Relaxed structures: Hf5CuSn3

A uniaxial stress strained Hf5CuSn3 along [0001]. Positive strain is tensile. Indices refer to the conventional cell of the ordered crystal (P63/mcm). The atoms and the rest of the lattice relaxed, so that the only stress is the imposed one.

Hf5CuSn3 (P63/mcm), -2.4% uniaxial strain along [0001], relaxed in PBEsol (VASP):
{"group": "P6_3/mcm", "cell": {"a": 8.518, "c": 5.607}, "sites": [["Cu", "2b", 0, 0, 0], ["Hf", "4d", "1/3", "2/3", 0], ["Hf", "6g", 0, 0.263, 0.25], ["Sn", "6g", 0, 0.3866, 0.75]]}

Hf5CuSn3 (P63/mcm), -1.2% uniaxial strain along [0001], relaxed in PBEsol (VASP):
{"group": "P6_3/mcm", "cell": {"a": 8.497, "c": 5.676}, "sites": [["Cu", "2b", 0, 0, 0], ["Hf", "4d", "1/3", "2/3", 0], ["Hf", "6g", 0, 0.2629, 0.25], ["Sn", "6g", 0, 0.3868, 0.75]]}

Hf5CuSn3 (P63/mcm), +1.2% uniaxial strain along [0001], relaxed in PBEsol (VASP):
{"group": "P6_3/mcm", "cell": {"a": 8.457, "c": 5.814}, "sites": [["Cu", "2b", 0, 0, 0], ["Hf", "4d", "1/3", "2/3", 0], ["Hf", "6g", 0, 0.2624, 0.25], ["Sn", "6g", 0, 0.3874, 0.75]]}

Hf5CuSn3 (P63/mcm), +2.4% uniaxial strain along [0001], relaxed in PBEsol (VASP):
{"group": "P6_3/mcm", "cell": {"a": 8.438, "c": 5.883}, "sites": [["Cu", "2b", 0, 0, 0], ["Hf", "4d", "1/3", "2/3", 0], ["Hf", "6g", 0, 0.2622, 0.25], ["Sn", "6g", 0, 0.3877, 0.75]]}

Hf5CuSn3 (P63/mcm), +2.4% uniaxial strain along [0001], other dimensions held, relaxed in PBEsol (VASP):
{"group": "P6_3/mcm", "cell": {"a": 8.476, "c": 5.883}, "sites": [["Cu", "2b", 0, 0, 0], ["Hf", "4d", "1/3", "2/3", 0], ["Hf", "6g", 0, 0.2619, 0.25], ["Sn", "6g", 0, 0.3877, 0.75]]}
